Cubic Na8MnAs4 from first principles

The starting structure is that of Na8TiAs4 (Fd-3m), with Ti replaced by Mn.

Method
VASP relaxed the atoms and the lattice in PBE, with PBE PAW potentials (Na_pv, Mn_pv, As), a 520 eV cutoff, Gaussian smearing of 0.1 eV and 3×3×3 k-points along the computed cell's own vectors. The spins are collinear and spin–orbit coupling is left out, so no moment has an orbital part. An atom's moment is the part within a sphere round it, so the atoms' moments needn't add up to the cell's. In a test, such moments on V to Ni lay typically 0.2 to 0.4 μB from measured ordered moments. In a test, a search of spin orders like the one below ended with antiparallel spins for three in four known antiferromagnets, and with parallel ones for seven in eight ferromagnets.

Computing times, on virtual CPUs of a shared server
Method | k-points | Work | Runs | Total CPU time
PBE (VASP) | 3×3×3 | 1 cell of 26 atoms, relaxed | 5 | 56 min
A total includes any relaxation, mostly from another method's geometry, and further runs for band edges, spin states, other properties or references, whose cells and meshes can differ.

The PBE formation energy is against the pure elements, each relaxed by the same method, and has no fitted corrections. In a test on known compounds, such values lay typically 0.05 eV per atom from measured enthalpies, and over 0.18 in one case of ten. It doesn't show whether the crystal is stable against other compounds.

Results
Net spin moment of the 26-atom cell: PBE gives 0.00 μB
Formation energy: PBE gives −0.394 eV/atom
Volume: PBE gives 24.98 Å³ per atom

In PBE the state given has antiparallel spins that cancel, and no gap or one of under 0.1 eV. Its spins started with sizes of 4 μB on Mn. The crystal was first relaxed from a start with parallel spins, and one other pattern of signs was then tried at that geometry. That lay 28 meV per atom of Mn below the first state, so it was relaxed in its turn and is the one given. The first had parallel spins, with a net moment of 6.00 μB for this cell. An order that wasn't tried may lie lower. The relaxation kept the symmetry of the atoms and their starting spins. Any distortions of under 0.02 Å were then averaged out.

Structure
The crystal is cubic (Fd-3m). Its 26-atom cell in POSCAR format:
Na8MnAs4
1.0
0 6.8735 6.8735
6.8735 0 6.8735
6.8735 6.8735 0
Na Mn As
16 2 8
Direct
0.125 0.125 0.625
0.125 0.625 0.125
0.625 0.125 0.125
0.125 0.125 0.125
0.5309 0.9691 0.9691
0.2809 0.7191 0.7191
0.9691 0.5309 0.9691
0.9691 0.9691 0.5309
0.5309 0.5309 0.9691
0.5309 0.9691 0.5309
0.9691 0.5309 0.5309
0.2809 0.7191 0.2809
0.7191 0.2809 0.7191
0.7191 0.7191 0.2809
0.2809 0.2809 0.7191
0.7191 0.2809 0.2809
0.25 0.25 0.25
0 0 0
0.3524 0.3524 0.9428
0.3524 0.9428 0.3524
0.8976 0.8976 0.3072
0.8976 0.3072 0.8976
0.3072 0.8976 0.8976
0.3524 0.3524 0.3524
0.9428 0.3524 0.3524
0.8976 0.8976 0.8976

Spin moments in μB, in the same order of atoms:
PBE: 0.00 0.00 0.00 0.00 0.00 0.00 0.00 0.00 0.00 0.00 0.00 0.00 0.00 0.00 0.00 0.00 2.89 −2.89 −0.07 −0.07 0.07 0.07 0.07 −0.07 −0.07 0.07